Relaxed structures: Ba2FeTaO6

One point defect at a time was put into Ba2FeTaO6: O vacancy (next to 2 Fe); O interstitial. The perfect cell has 30 atoms. Its lattice was held, and the atoms relaxed.

Ba2FeTaO6 (P4/mmm), spin-polarized, not the ground state, relaxed in r2SCAN:
{"group": "P4/mmm", "cell": {"a": 4.023, "c": 8.323}, "sites": [["Ba", "2h", 0.5, 0.5, 0.2274], ["Fe", "1a", 0, 0, 0], ["O", "2e", 0, 0.5, 0.5], ["O", "2f", 0, 0.5, 0], ["O", "2g", 0, 0, 0.2645], ["Ta", "1b", 0, 0, 0.5]]}

A neutral O vacancy (next to 2 Fe) in Ba2FeTaO6 (P4/mmm), 30-atom cell, spin-polarized, not the ground state, relaxed in r2SCAN:
{"group": "P2/m", "cell": {"a": 5.689, "b": 8.323, "c": 8.995, "beta": 108.43}, "sites": [["Ba", "2l", 0.5, 0.2276, 0.5], ["Ba", "4o", 0.1629, 0.2306, 0.8311], ["Fe", "1c", 0, 0, 0.5], ["Fe", "2m", 0.3236, 0, 0.1749], ["O", "1a", 0, 0, 0], ["O", "1b", 0, 0.5, 0], ["O", "1e", 0.5, 0.5, 0], ["O", "2k", 0, 0.2654, 0.5], ["O", "2m", 0.1689, 0, 0.3401], ["O", "2m", 0.341, 0, 0.6842], ["O", "2n", 0.1659, 0.5, 0.332], ["O", "2n", 0.3339, 0.5, 0.6666], ["O", "4o", 0.3339, 0.2639, 0.1623], ["Ta", "1f", 0, 0.5, 0.5], ["Ta", "2n", 0.3336, 0.5, 0.1659]]}

A neutral O vacancy (next to 2 Fe) in Ba2FeTaO6 (P4/mmm), 30-atom cell, spin-polarized, not the ground state, relaxed in PBEsol:
{"group": "P2/m", "cell": {"a": 5.625, "b": 8.281, "c": 8.894, "beta": 108.43}, "sites": [["Ba", "2l", 0.5, 0.2282, 0.5], ["Ba", "4o", 0.1622, 0.2302, 0.83], ["Fe", "1c", 0, 0, 0.5], ["Fe", "2m", 0.3212, 0, 0.1811], ["O", "1a", 0, 0, 0], ["O", "1b", 0, 0.5, 0], ["O", "1e", 0.5, 0.5, 0], ["O", "2k", 0, 0.2648, 0.5], ["O", "2m", 0.1627, 0, 0.3447], ["O", "2m", 0.3359, 0, 0.6755], ["O", "2n", 0.1642, 0.5, 0.3308], ["O", "2n", 0.3352, 0.5, 0.6662], ["O", "4o", 0.3359, 0.2609, 0.163], ["Ta", "1f", 0, 0.5, 0.5], ["Ta", "2n", 0.3339, 0.5, 0.1661]]}

A neutral O interstitial in Ba2FeTaO6 (P4/mmm), 30-atom cell, spin-polarized, not the ground state, relaxed in r2SCAN:
{"group": "P2/m", "cell": {"a": 5.689, "b": 8.323, "c": 8.995, "beta": 108.44}, "sites": [["Ba", "2i", 0, 0.2288, 0], ["Ba", "4o", 0.33, 0.2213, 0.6693], ["Fe", "1d", 0.5, 0, 0], ["Fe", "2m", 0.1705, 0, 0.3333], ["O", "1c", 0, 0, 0.5], ["O", "1f", 0, 0.5, 0.5], ["O", "1g", 0.5, 0, 0.5], ["O", "2j", 0.5, 0.2636, 0], ["O", "2m", 0.1606, 0, 0.8345], ["O", "2m", 0.3364, 0, 0.1671], ["O", "2n", 0.178, 0.5, 0.8205], ["O", "2n", 0.2949, 0.5, 0.1432], ["O", "2n", 0.458, 0.5, 0.5681], ["O", "4o", 0.1742, 0.2657, 0.3368], ["Ta", "1e", 0.5, 0.5, 0], ["Ta", "2n", 0.1538, 0.5, 0.3312]]}

A neutral O interstitial in Ba2FeTaO6 (P4/mmm), 30-atom cell, spin-polarized, not the ground state, relaxed in PBEsol:
{"group": "P2/m", "cell": {"a": 5.625, "b": 8.281, "c": 8.894, "beta": 108.44}, "sites": [["Ba", "2i", 0, 0.2284, 0], ["Ba", "4o", 0.328, 0.2207, 0.6691], ["Fe", "1d", 0.5, 0, 0], ["Fe", "2m", 0.1718, 0, 0.3332], ["O", "1c", 0, 0, 0.5], ["O", "1f", 0, 0.5, 0.5], ["O", "1g", 0.5, 0, 0.5], ["O", "2j", 0.5, 0.2621, 0], ["O", "2m", 0.1588, 0, 0.8344], ["O", "2m", 0.3372, 0, 0.167], ["O", "2n", 0.1817, 0.5, 0.8177], ["O", "2n", 0.2883, 0.5, 0.1409], ["O", "2n", 0.4499, 0.5, 0.5655], ["O", "4o", 0.1771, 0.2644, 0.3369], ["Ta", "1e", 0.5, 0.5, 0], ["Ta", "2n", 0.1562, 0.5, 0.3318]]}
